Relaxed structures: InSb

The amount of Sn in strained InSb was varied, by putting it in place of one Sb atom in cells of 32, 16 and 8 atoms. In each cell the atoms and the lattice normal to the strained plane relaxed.

InSb (I-4m2), under -0.8% of biaxial strain in the (001) plane, relaxed in PBEsol (VASP):
{"group": "I-4m2", "cell": {"a": 5.763, "c": 3.178}, "sites": [["In", "2d", 0, 0.5, 0.75], ["Sb", "2a", 0, 0, 0]]}

Sn substituting for Sb in InSb (I-4m2), under -0.8% of biaxial strain in the (001) plane, 6.25% Sn, relaxed in PBEsol (VASP):
{"group": "I-4m2", "cell": {"a": 11.526, "c": 12.795}, "sites": [["In", "8i", 0, 0.2487, 0.9386], ["In", "8i", 0, 0.2493, 0.1869], ["In", "8i", 0, 0.2498, 0.6876], ["In", "8i", 0, 0.2499, 0.4372], ["Sb", "2b", 0, 0, 0.5], ["Sb", "2c", 0, 0.5, 0.25], ["Sb", "2d", 0, 0.5, 0.75], ["Sb", "4e", 0, 0, 0.2502], ["Sb", "4f", 0, 0.5, 0.5007], ["Sb", "16j", 0.2496, 0.2499, 0.6252], ["Sn", "2a", 0, 0, 0]]}

Sn substituting for Sb in InSb (I-4m2), under -0.8% of biaxial strain in the (001) plane, 12.5% Sn, relaxed in PBEsol (VASP):
{"group": "I-42m", "cell": {"a": 8.15, "c": 12.755}, "sites": [["In", "8i", 0.2488, 0.2488, 0.8125], ["In", "8i", 0.249, 0.249, 0.0614], ["Sb", "2b", 0, 0, 0.5], ["Sb", "4e", 0, 0, 0.251], ["Sb", "8h", 0, 0.5, 0.1242], ["Sn", "2a", 0, 0, 0]]}

Sn substituting for Sb in InSb (I-4m2), under -0.8% of biaxial strain in the (001) plane, 25% Sn, relaxed in PBEsol (VASP):
{"group": "I-42m", "cell": {"a": 8.15, "c": 6.392}, "sites": [["In", "8i", 0.2496, 0.2496, 0.3767], ["Sb", "2b", 0, 0, 0.5], ["Sb", "4d", 0, 0.5, 0.25], ["Sn", "2a", 0, 0, 0]]}
